Relaxed structures: Zn2Cd3S4Te

One point defect at a time was put into Zn2Cd3S4Te: Cd vacancy (next to 4 S); Zn vacancy; Te-on-Zn antisite. The perfect cell has 30 atoms. Its lattice was held, and the atoms relaxed.

A neutral Cd vacancy (next to 4 S) in Zn2Cd3S4Te (I-4m2), 30-atom cell, spin-polarized, relaxed in PBEsol:
{"group": "F222", "cell": {"a": 5.752, "b": 17.257, "c": 28.967}, "sites": [["Cd", "8f", 0, 0.1612, 0], ["Cd", "8g", 0, 0, 0.3179], ["Cd", "16k", 0.0001, 0.1667, 0.1824], ["S", "8h", 0.25, 0.25, 0.1331], ["S", "8h", 0.25, 0.25, 0.5504], ["S", "16k", 0.2401, 0.0795, 0.4513], ["S", "16k", 0.2492, 0.0836, 0.8667], ["Te", "4d", 0.25, 0.25, 0.75], ["Te", "8i", 0.25, 0.0832, 0.25], ["Zn", "8g", 0, 0, 0.0867], ["Zn", "16k", 0.006, 0.1641, 0.4117]]}

A neutral Zn vacancy in Zn2Cd3S4Te (I-4m2), 30-atom cell, spin-polarized, relaxed in PBEsol:
29
Lattice="4.0676 -4.0676 0 4.0676 8.1352 0 -2.0338 2.0338 14.4836" pbc="T T T"
Cd 2.034 1.974 0.047
Cd 6.101 2.094 0.047
Cd 2.034 -2.034 0.165
S 2.034 4.068 1.44
S 2.093 0.021 1.531
S 6.043 4.047 1.531
Zn 4.086 0.012 2.631
Zn 4.049 4.055 2.631
S 4.105 -1.968 3.84
S 4.03 6.036 3.84
S 4.068 2.034 3.916
Cd 2.034 -2.034 5.118
Cd 1.993 2.032 5.28
Cd 2.074 6.103 5.28
Te 2.035 -0.044 7.204
Te 2.034 4.068 7.247
Te 6.1 4.112 7.204
Cd 0 0 9.133
Cd 4.054 -0.002 9.157
Cd 4.082 4.07 9.157
S -0.003 2.027 10.598
S 4.068 2.034 10.602
S 4.07 6.108 10.598
Zn 2.034 -2.034 11.867
Zn 2.031 2.019 11.863
Zn 2.037 6.116 11.863
S 2.015 -0.008 13.029
S 2.034 4.068 12.99
S 2.052 8.143 13.029

A neutral Te-on-Zn antisite in Zn2Cd3S4Te (I-4m2), 30-atom cell, relaxed in PBEsol:
30
Lattice="4.0676 -4.0676 0 4.0676 8.1352 0 -2.0338 2.0338 14.4836" pbc="T T T"
S 2.343 0.022 1.325
S 5.742 4.033 1.332
S 2.028 4.028 1.468
Te -0.025 0.676 2.315
Zn 4.173 0.119 2.728
Zn 3.936 3.949 2.81
S 4.035 5.899 3.916
S 4.052 2.003 4.019
S 4.052 -1.7 4.174
Cd 2.096 5.963 5.407
Cd 5.908 5.904 5.466
Cd 2.097 1.934 5.57
Te 2.038 -0.163 7.28
Te 6.132 3.909 7.296
Te 2.02 4.01 7.339
Cd 0.023 0.036 9.118
Cd 4.046 0.009 9.146
Cd 4.092 4.075 9.115
S -0.009 2.034 10.605
S 4.07 2.041 10.6
S 4.07 6.116 10.572
Zn 2.031 2.045 11.77
Zn 2.051 6.114 11.769
Zn 6.082 6.102 11.763
S 2.031 -0.002 12.934
S 2.06 4.08 12.935
S 2.012 8.154 12.961
Cd 4.07 3.994 14.45
Cd 0.007 4.117 14.373
Cd 4.066 8.12 14.403
